Na2MnInF7 (Ima2)

The starting structure is that of Na2MgAlF7 (Ima2), with Mg replaced by Mn, and Al replaced by In.

Method
VASP relaxed the atoms and the lattice in PBE+U, with PBE PAW potentials (F, Na_pv, Mn_pv, In_d), a 520 eV cutoff, Gaussian smearing of 0.05 eV, U = 3.9 eV on Mn d and 4×4×4 k-points along the computed cell's own vectors. r2SCAN was run once at that geometry, with no U, from the same starting spins. The spins are collinear and spin–orbit coupling is left out, so no moment has an orbital part. An atom's moment is the part within a sphere round it, so the atoms' moments needn't add up to the cell's. In a test, such moments on V to Ni lay typically 0.2 to 0.4 μB from measured ordered moments. In a test, a search of spin orders like the one below ended with antiparallel spins for three in four known antiferromagnets, and with parallel ones for seven in eight ferromagnets.

Computing times, on virtual CPUs of a shared server
Method | k-points | Work | Runs | Total CPU time
PBE+U (VASP) | 4×4×4 | 1 cell of 22 atoms, relaxed | 5 | 4.6 h
r2SCAN (VASP) | 4×4×4 | 1 cell of 22 atoms, fixed geometry | 1 | 2.4 h
A total includes any relaxation, mostly from another method's geometry, and further runs for band edges, spin states, other properties or references, whose cells and meshes can differ.

A machine-learned potential finds that the relaxed structure, once disturbed, distorts and gains about 6 meV per atom or more. The PBE+U formation energy is against the pure elements, each relaxed by the same method but with no U on Mn. It includes the fitted corrections of Wang et al. (2021) that the Materials Project uses: −0.462 eV for each F and −1.668 eV for each Mn. In a test on known compounds, such values lay typically 0.05 eV per atom from measured enthalpies, and over 0.18 in one case of ten. It doesn't show whether the crystal is stable against other compounds.

Structure
The crystal is orthorhombic (Ima2). Its 22-atom cell in extended XYZ format, in Å:
22
Lattice="-5.4935 3.9138 3.8474 5.4935 -3.9138 3.8474 5.4935 3.9138 -3.8474" pbc="T T T"
F 4.177 -0.381 4.764
F 1.316 4.295 0.916
F 4.177 4.295 0.916
F 1.316 -0.381 4.764
F 4.223 -0.465 1.55
F 6.764 0.465 1.55
F 4.223 4.379 -2.298
F 1.27 -0.465 1.55
F 8.24 1.249 -0.689
F -2.747 2.665 3.159
F 1.017 1.876 3.149
F 4.476 2.037 -0.698
F 1.017 2.037 -0.698
F 4.476 1.876 3.149
Na 2.747 1.756 5.105
Na 2.747 2.158 1.258
Na 0 0 7.083
Na 0 3.914 3.236
Mn 2.747 5.866 1.233
Mn 2.747 -1.952 5.081
In 0 0 3.159
In 5.493 0 3.159

Spin moments in μB, in the same order of atoms:
PBE+U: −0.02 0.02 0.02 −0.02 0.02 −0.02 −0.02 0.02 0.00 0.00 0.00 0.00 0.00 0.00 0.00 0.00 0.00 0.00 4.66 −4.66 0.00 0.00
r2SCAN: −0.02 0.02 0.02 −0.02 0.02 −0.02 −0.02 0.02 0.00 0.00 0.00 0.00 0.00 0.00 0.00 0.00 0.00 0.00 4.60 −4.60 0.00 0.00

Results
Property | Method and value
Net spin moment of the 22-atom cell | PBE+U gives 0.00 μB, r2SCAN gives 0.00 μB
Formation energy | PBE+U gives −2.947 eV/atom
Volume | PBE+U gives 15.04 Å³ per atom

In PBE+U the state given has antiparallel spins that cancel, and a gap at the computed k-points. Its spins started with sizes of 5 μB on Mn. The crystal was first relaxed from a start with parallel spins, and one other pattern of signs was then tried at that geometry. That lay 8 meV per atom of Mn below the first state, so it was relaxed in its turn and is the one given. The first had parallel spins, with a net moment of 10.00 μB for this cell. So small a difference leaves the true order open. The relaxation kept the symmetry of the atoms and their starting spins. Any distortions of under 0.02 Å were then averaged out.